Relaxed structures: Ba8BO15

A second B atom was put on O sites at different distances from the first, in B-doped BaO2. All runs used one cell of 24 atoms, in which the atoms and the lattice relaxed.

Ba8BO15 (Cm), spin-polarized, relaxed in r2SCAN:
{"group": "Cm", "cell": {"a": 10.978, "b": 10.967, "c": 8.73, "beta": 128.25}, "sites": [["B", "2a", 0.3029, 0.5, 0.5771], ["Ba", "2a", 0.0005, 0.5, 0.0022], ["Ba", "2a", 0.005, 0, 0.0038], ["Ba", "2a", 0.0166, 0, 0.5065], ["Ba", "2a", 0.4851, 0, 0.4987], ["Ba", "4b", 0.2452, 0.2409, 0.4967], ["Ba", "4b", 0.2491, 0.2506, 0.9989], ["O", "2a", 0.1778, 0.5, 0.3978], ["O", "2a", 0.1996, 0.5, 0.8942], ["O", "2a", 0.1997, 0, 0.394], ["O", "2a", 0.2008, 0, 0.8953], ["O", "2a", 0.3042, 0, 0.6097], ["O", "2a", 0.3048, 0.5, 0.1106], ["O", "2a", 0.3065, 0, 0.1107], ["O", "4b", 0.0565, 0.2516, 0.1119], ["O", "4b", 0.0591, 0.2596, 0.6075], ["O", "4b", 0.4425, 0.255, 0.3937], ["O", "4b", 0.4462, 0.245, 0.8962]]}

Ba8BO15 (Cm), spin-polarized, relaxed in PBEsol:
{"group": "Cm", "cell": {"a": 10.872, "b": 10.849, "c": 8.618, "beta": 128.48}, "sites": [["B", "2a", 0.304, 0.5, 0.5792], ["Ba", "2a", 0.006, 0, 0.0064], ["Ba", "2a", 0.0164, 0, 0.5052], ["Ba", "2a", 0.4857, 0, 0.4991], ["Ba", "2a", 0.4991, 0, 0.9992], ["Ba", "4b", 0.2451, 0.2397, 0.4974], ["Ba", "4b", 0.2489, 0.2503, 0.9989], ["O", "2a", 0.1786, 0.5, 0.3973], ["O", "2a", 0.1992, 0, 0.8938], ["O", "2a", 0.1994, 0.5, 0.8932], ["O", "2a", 0.2001, 0, 0.3937], ["O", "2a", 0.3046, 0.5, 0.1111], ["O", "2a", 0.3055, 0, 0.6111], ["O", "2a", 0.3076, 0, 0.111], ["O", "4b", 0.0571, 0.2539, 0.1125], ["O", "4b", 0.0596, 0.2596, 0.6084], ["O", "4b", 0.4415, 0.2553, 0.393], ["O", "4b", 0.4451, 0.2488, 0.8951]]}

Ba8BO15 (Cm), spin-polarized, relaxed in r2SCAN+D4:
{"group": "Cm", "cell": {"a": 10.946, "b": 10.935, "c": 8.707, "beta": 128.27}, "sites": [["B", "2a", 0.3032, 0.5, 0.5778], ["Ba", "2a", 0.0005, 0.5, 0.0021], ["Ba", "2a", 0.0051, 0, 0.0042], ["Ba", "2a", 0.0163, 0, 0.5062], ["Ba", "2a", 0.4854, 0, 0.4989], ["Ba", "4b", 0.2453, 0.2409, 0.4969], ["Ba", "4b", 0.2491, 0.2505, 0.9989], ["O", "2a", 0.1782, 0.5, 0.3976], ["O", "2a", 0.1995, 0.5, 0.894], ["O", "2a", 0.1997, 0, 0.394], ["O", "2a", 0.2005, 0, 0.895], ["O", "2a", 0.3044, 0, 0.6101], ["O", "2a", 0.3049, 0.5, 0.1108], ["O", "2a", 0.3069, 0, 0.111], ["O", "4b", 0.0565, 0.2518, 0.1119], ["O", "4b", 0.0588, 0.2591, 0.6078], ["O", "4b", 0.4424, 0.2546, 0.3932], ["O", "4b", 0.4459, 0.2454, 0.8958]]}

Ba4BO7 (P1), close pair, relaxed in r2SCAN:
24
Lattice="0 -7.8113 0.0005 -7.8112 -0.0001 0.0015 -3.904 3.9058 -6.9205" pbc="T T T"
Ba -7.813 -0.002 -6.768
O -9.753 -1.942 -6.183
O -5.872 -1.941 -6.184
O -9.753 1.938 -6.183
O -5.872 1.938 -6.184
O -7.814 -3.907 -4.203
B -3.911 -3.907 -4.198
O -7.813 -0.001 -4.197
O -3.907 -0.002 -4.204
Ba -9.677 -1.865 -3.463
Ba -5.95 -1.865 -3.462
Ba -9.677 1.862 -3.461
Ba -5.95 1.862 -3.462
O -7.812 -3.908 -2.721
B -3.905 -3.906 -2.727
O -7.814 -0.002 -2.728
O -3.908 -0.001 -2.722
O -5.874 -5.873 -0.741
O -1.943 -5.874 -0.742
O -5.873 -1.941 -0.741
O -1.943 -1.941 -0.742
Ba -7.813 -0.001 -0.156
Ba -0.003 -3.907 -0.003
Ba -3.908 -0.002 -0.002

Ba4BO7 (P1), close pair, relaxed in r2SCAN+D4:
24
Lattice="0.0002 -7.7893 -0.001 -7.789 0.0002 0.0009 -3.8937 3.8937 -6.897" pbc="T T T"
Ba -7.79 -0.002 -6.75
O -9.727 -1.939 -6.161
O -5.854 -1.938 -6.162
O -9.727 1.933 -6.161
O -5.852 1.934 -6.161
O -7.797 -3.894 -4.192
B -3.899 -3.894 -4.187
O -7.79 -0.001 -4.185
O -3.894 -0.001 -4.192
Ba -9.649 -1.86 -3.452
Ba -5.933 -1.86 -3.451
Ba -9.649 1.857 -3.452
Ba -5.933 1.856 -3.45
O -7.786 -3.898 -2.712
B -3.895 -3.899 -2.718
O -7.792 -0.002 -2.717
O -3.9 -0.002 -2.711
O -5.856 -5.853 -0.742
O -1.939 -5.855 -0.743
O -5.855 -1.937 -0.741
O -1.941 -1.938 -0.742
Ba -7.792 -0.002 -0.153
Ba -0.003 -3.897 -0.003
Ba -3.897 -0.001 -0.003

Ba4BO7 (P1), middle pair, relaxed in r2SCAN:
24
Lattice="0.1689 -7.9825 -0.1734 -7.9819 0.1692 0.1715 -3.9283 3.9266 -6.6293" pbc="T T T"
Ba -7.977 -3.953 -6.653
Ba -11.602 0.073 -6.525
B -5.726 -2.038 -6.134
O -6.118 2.207 -6.029
O -9.654 -1.899 -5.928
O -9.823 1.996 -5.802
B -3.855 -3.908 -3.992
O -7.971 0.146 -3.977
O -3.884 0.143 -4.025
O -7.589 -4.131 -3.924
Ba -1.912 -1.802 -3.424
Ba -6.065 -1.911 -3.28
Ba -5.937 1.823 -3.299
Ba -9.789 2.094 -3.138
O -4.133 -3.816 -2.73
O -8.161 -3.671 -2.622
O -3.889 0.004 -2.551
O -7.914 0.136 -2.502
O -1.706 -6.244 -0.764
O -5.874 -5.834 -0.77
O -1.73 -2.289 -0.701
O -5.904 -1.875 -0.647
Ba -3.947 -3.749 -0.012
Ba -7.951 -0.026 0.129

Ba4BO7 (P1), middle pair, relaxed in PBEsol:
24
Lattice="0.1894 -7.906 -0.1817 -7.9064 0.1895 0.1867 -3.8869 3.8906 -6.519" pbc="T T T"
Ba -7.874 -3.89 -6.545
Ba -7.787 0.191 -6.507
Ba -11.471 0.082 -6.405
B -5.642 -2.023 -6.028
O -6.067 2.228 -5.937
O -9.557 -1.878 -5.811
O -9.728 2.009 -5.683
O -3.845 0.148 -3.969
B -3.81 -3.854 -3.934
O -7.876 0.154 -3.911
O -7.466 -4.095 -3.842
Ba -1.897 -1.779 -3.377
Ba -6.006 -1.878 -3.214
Ba -5.866 1.815 -3.234
Ba -9.69 2.096 -3.087
O -4.098 -3.759 -2.67
O -8.088 -3.598 -2.593
O -3.849 -0.001 -2.509
O -7.834 0.153 -2.447
O -1.652 -6.194 -0.774
O -5.79 -5.754 -0.757
O -1.688 -2.286 -0.669
O -5.843 -1.841 -0.628
Ba -7.871 -0.01 0.14

Ba4BO7 (P1), middle pair, relaxed in r2SCAN+D4:
24
Lattice="0.1372 -7.9318 -0.1577 -7.932 0.1375 0.1548 -3.9027 3.8998 -6.6376" pbc="T T T"
Ba -7.937 -3.965 -6.655
Ba -11.564 0.058 -6.533
B -5.709 -2.024 -6.115
O -6.048 2.148 -6.014
O -9.612 -1.916 -5.942
O -9.763 1.951 -5.819
O -7.602 -4.089 -3.952
B -3.843 -3.889 -4.008
O -7.935 0.126 -3.991
O -3.876 0.131 -4.022
Ba -6.028 -1.902 -3.276
Ba -9.827 -1.675 -3.277
Ba -5.921 1.816 -3.311
Ba -9.751 2.047 -3.15
O -4.112 -3.828 -2.742
O -8.099 -3.704 -2.603
O -3.869 -0.007 -2.55
O -7.873 0.115 -2.517
O -5.865 -5.818 -0.775
O -1.747 -6.196 -0.742
O -1.757 -2.248 -0.725
O -5.871 -1.887 -0.655
Ba -3.939 -3.763 -0.022
Ba -7.889 -0.044 0.103

Ba4BO7 (P1), far pair, spin-polarized, relaxed in r2SCAN:
24
Lattice="0 -7.8399 -0.0004 -8.0405 -0.0004 -0.1213 -4.1253 3.9196 -6.9168" pbc="T T T"
O -10.167 -1.962 -6.372
O -10.166 1.959 -6.372
O -6.245 -1.962 -6.233
O -6.245 1.957 -6.233
O -8.188 -3.922 -4.31
O -8.187 -0.002 -4.31
B -4.216 -3.923 -3.917
B -4.215 -0.001 -3.915
Ba -6.329 -1.962 -3.607
Ba -6.33 1.958 -3.606
Ba -9.898 -5.882 -3.518
Ba -9.898 -1.963 -3.52
O -8.141 -3.921 -2.831
O -8.143 -0.003 -2.831
O -3.682 -3.921 -2.748
O -3.679 -0.001 -2.748
O -5.962 -5.883 -0.946
O -5.962 -1.962 -0.946
O -2.002 -5.881 -0.787
O -2.001 -1.962 -0.786
Ba -4.048 -3.921 -0.077
Ba -4.047 -0.001 -0.077
Ba -0.031 -3.921 -0.006
Ba -0.029 -0.003 -0.006

Ba4BO7 (P1), far pair, spin-polarized, relaxed in PBEsol:
24
Lattice="0 -7.7589 0.0001 -7.9392 -0.0004 -0.12 -4.0736 3.8795 -6.8219" pbc="T T T"
O -10.127 -1.941 -6.284
O -10.128 1.938 -6.284
O -6.133 -1.942 -6.139
O -6.134 1.938 -6.139
O -8.075 -3.881 -4.251
O -8.074 -0.002 -4.252
B -4.147 -3.881 -3.898
B -4.146 -0.001 -3.899
Ba -6.234 -1.941 -3.557
Ba -6.234 1.938 -3.556
Ba -9.764 -5.821 -3.455
Ba -9.764 -1.941 -3.454
O -8.024 -3.881 -2.784
O -8.024 -0.002 -2.784
O -3.649 -3.881 -2.709
O -3.651 -0.002 -2.709
O -5.819 -5.821 -0.935
O -5.818 -1.942 -0.935
O -2.024 -5.821 -0.78
O -2.022 -1.941 -0.78
Ba -4.008 -3.881 -0.065
Ba -4.008 -0.002 -0.065
Ba -0.035 -3.881 -0.007
Ba -0.035 -0.001 -0.007

Ba4BO7 (P1), far pair, spin-polarized, relaxed in r2SCAN+D4:
24
Lattice="0.0002 -7.8109 -0.0001 -8.006 -0.0002 -0.1179 -4.105 3.9054 -6.8959" pbc="T T T"
O -10.111 -1.955 -6.341
O -10.112 1.951 -6.341
O -6.208 -1.954 -6.213
O -6.207 1.951 -6.211
O -8.146 -3.908 -4.296
O -8.143 -0.002 -4.296
B -4.195 -3.908 -3.916
B -4.194 -0.001 -3.916
Ba -6.293 -1.954 -3.588
Ba -6.293 1.951 -3.589
Ba -9.857 -5.86 -3.51
Ba -9.856 -1.955 -3.514
O -8.104 -3.906 -2.818
O -8.108 -0.003 -2.819
O -3.683 -3.907 -2.737
O -3.683 -0.001 -2.737
O -5.946 -5.86 -0.934
O -5.945 -1.954 -0.934
O -2 -5.86 -0.787
O -1.998 -1.955 -0.786
Ba -4.026 -3.907 -0.073
Ba -4.026 -0.002 -0.073
Ba -0.028 -3.906 -0.008
Ba -0.028 -0.002 -0.009
